Relaxed structures: Cu2In2HfSnO8

In Cu2In2HfSnO8, every In atom was replaced by Al or Ga. Each began in the structure of Cu2In2HfSnO8, and the atoms and the lattice relaxed within its symmetry.

Cu2Al2HfSnO8 (Imm2), spin-polarized, relaxed in PBEsol (VASP) (doubtful: two programs disagree under PBEsol):
{"group": "Imm2", "cell": {"a": 5.82, "b": 5.877, "c": 9.02}, "sites": [["Al", "4d", 0, 0.2485, 0.9986], ["Cu", "4c", 0.2401, 0, 0.2597], ["Hf", "2b", 0, 0.5, 0.3558], ["O", "4c", 0.2217, 0.5, 0.0028], ["O", "4c", 0.2229, 0, 0.9889], ["O", "4d", 0, 0.2506, 0.2122], ["O", "4d", 0, 0.2686, 0.7869], ["Sn", "2a", 0, 0, 0.6459]]}

Cu2Ga2HfSnO8 (Imm2), spin-polarized, relaxed in PBEsol (VASP):
{"group": "Imm2", "cell": {"a": 5.925, "b": 6.049, "c": 9.008}, "sites": [["Cu", "4c", 0.2437, 0, 0.2581], ["Ga", "4d", 0, 0.25, 0.9989], ["Hf", "2b", 0, 0.5, 0.3564], ["O", "4c", 0.228, 0, 0.9884], ["O", "4c", 0.2294, 0.5, 0.0027], ["O", "4d", 0, 0.2461, 0.2216], ["O", "4d", 0, 0.274, 0.7785], ["Sn", "2a", 0, 0, 0.6473]]}

Cu2Ga2HfSnO8 (Imm2), held on the lattice of Cu2In2HfSnO8, spin-polarized, relaxed in r2SCAN (VASP):
{"group": "Imm2", "cell": {"a": 6.139, "b": 6.395, "c": 9.16}, "sites": [["Cu", "4c", 0.2489, 0.5, 0.7406], ["Ga", "4d", 0, 0.2508, 0.5008], ["Hf", "2b", 0, 0.5, 0.1486], ["O", "4c", 0.2243, 0.5, 0.4901], ["O", "4c", 0.2282, 0, 0.5217], ["O", "4d", 0, 0.2475, 0.2774], ["O", "4d", 0, 0.2721, 0.7201], ["Sn", "2a", 0, 0, 0.8502]]}

Cu2Ga2HfSnO8 (Imm2), held on the lattice of Cu2In2HfSnO8, spin-polarized, relaxed in PBEsol (VASP):
{"group": "Imm2", "cell": {"a": 6.096, "b": 6.375, "c": 9.181}, "sites": [["Cu", "4c", 0.2489, 0, 0.2361], ["Ga", "4d", 0, 0.25, 0.5012], ["Hf", "2b", 0, 0.5, 0.1513], ["O", "4c", 0.2259, 0.5, 0.4911], ["O", "4c", 0.228, 0, 0.5244], ["O", "4d", 0, 0.2437, 0.2777], ["O", "4d", 0, 0.2786, 0.7202], ["Sn", "2a", 0, 0, 0.8473]]}
